Relaxed structures: KBaSb

Superlattices of KBaSb and KBaBi were built with (001) interfaces. Each has n planes of Sb and then n of Bi, and n was varied. Each stands free: its atoms and lattice relaxed, so the two kinds of layer share one in-plane lattice. The two pure crystals are given unstrained, in the same structure.

KBaSb (F-43m), relaxed in r2SCAN+D4:
{"group": "F-43m", "cell": {"a": 8.221}, "sites": [["Ba", "4b", 0, 0, 0.5], ["K", "4a", 0, 0, 0], ["Sb", "4c", 0.25, 0.25, 0.25]]}

K2Ba2BiSb (P-4m2), 1 + 1 superlattice, relaxed in PBEsol:
{"group": "P-4m2", "cell": {"a": 5.797, "c": 8.201}, "sites": [["Ba", "2g", 0, 0.5, 0.7457], ["Bi", "1a", 0, 0, 0], ["K", "2g", 0, 0.5, 0.2516], ["Sb", "1c", 0.5, 0.5, 0.5]]}

K2Ba2BiSb (P-4m2), 1 + 1 superlattice, relaxed in r2SCAN+D4:
{"group": "P-4m2", "cell": {"a": 5.856, "c": 8.285}, "sites": [["Ba", "2g", 0, 0.5, 0.746], ["Bi", "1a", 0, 0, 0], ["K", "2g", 0, 0.5, 0.2515], ["Sb", "1c", 0.5, 0.5, 0.5]]}

K2Ba2BiSb (P-4m2), 2 + 2 superlattice, relaxed in r2SCAN:
{"group": "P-4m2", "cell": {"a": 5.875, "c": 16.621}, "sites": [["Ba", "1a", 0, 0, 0], ["Ba", "1d", 0, 0, 0.5], ["Ba", "2f", 0.5, 0.5, 0.2534], ["Bi", "2g", 0, 0.5, 0.1266], ["K", "1b", 0.5, 0.5, 0], ["K", "1c", 0.5, 0.5, 0.5], ["K", "2e", 0, 0, 0.2526], ["Sb", "2g", 0, 0.5, 0.6234]]}

K2Ba2BiSb (P-4m2), 2 + 2 superlattice, relaxed in PBEsol:
{"group": "P-4m2", "cell": {"a": 5.797, "c": 16.403}, "sites": [["Ba", "1a", 0, 0, 0], ["Ba", "1d", 0, 0, 0.5], ["Ba", "2f", 0.5, 0.5, 0.2536], ["Bi", "2g", 0, 0.5, 0.1268], ["K", "1b", 0.5, 0.5, 0], ["K", "1c", 0.5, 0.5, 0.5], ["K", "2e", 0, 0, 0.2528], ["Sb", "2g", 0, 0.5, 0.6232]]}

KBaBi (F-43m), relaxed in r2SCAN+D4:
{"group": "F-43m", "cell": {"a": 8.347}, "sites": [["Ba", "4b", 0, 0, 0.5], ["Bi", "4c", 0.25, 0.25, 0.25], ["K", "4a", 0, 0, 0]]}
